Crystal record: CrMn3Ge4 (R3)

The starting structure is that of MnGe (P2_13), with 1/4 of the Mn replaced by Cr in one ordered arrangement.

How was it computed?
PBE: plane-wave DFT (Quantum ESPRESSO), gave the structure
PET-OMat-S: machine-learned potential, relaxed for itself
r2SCAN: meta-GGA DFT (VASP), at the PBE geometry

Computing times, on virtual CPUs of a shared server
Method | k-points | One run
PBE (Quantum ESPRESSO) | 8×8×8 | 3.2 min on 16 CPUs
r2SCAN (VASP) | 8×8×8 | not given
PET-OMat-S | n/a | under 1 s on 1 CPU
One run is the wall time to compute the 8-atom cell from scratch, at fixed geometry with those k-points, plus any analysis of its bands, orbitals and charges, which differs between methods.

The density of states is a broadened average over interpolated bands, and can be 20% or more from the value at the Fermi level itself. The formation energy's elemental references include antiferromagnetic fcc Mn. The spins were started parallel, and another order may lie lower.

Where are the atoms?
The crystal is trigonal (R3). Its primitive cell in JSON:
{"lattice_angstrom": [[2.7525, 1.9446, 3.3682], [2.7525, -3.8893, 0.0], [2.7525, 1.9446, -3.3682]], "species": ["Cr", "Mn", "Mn", "Mn", "Ge", "Ge", "Ge", "Ge"], "fractional": [[0.6368, 0.6368, 0.6368], [0.1372, 0.3619, 0.8667], [0.3619, 0.8667, 0.1372], [0.8667, 0.1372, 0.3619], [0.8402, 0.657, 0.1561], [0.657, 0.1561, 0.8402], [0.3441, 0.3441, 0.3441], [0.1561, 0.8402, 0.657]]}

What is known of its stability?
At 0 K, PET-OMat-S finds no imaginary vibration in a supercell of 64 atoms.

What does the calculation predict?
Formation energy (eV/atom): PBE gives −0.084, PET-OMat-S gives −0.120
Spin moment per atom (μB): PBE gives 0.88, r2SCAN gives 1.15
Volume per atom (Å³): PBE gives 13.52, PET-OMat-S gives 13.88
Bulk modulus (GPa): PET-OMat-S gives 120
Density of states at E_F (states/eV per atom): PBE gives 0.72, r2SCAN gives 0.44

It has no band gap in PBE, and the states at the Fermi level are mainly Mn d and Cr d.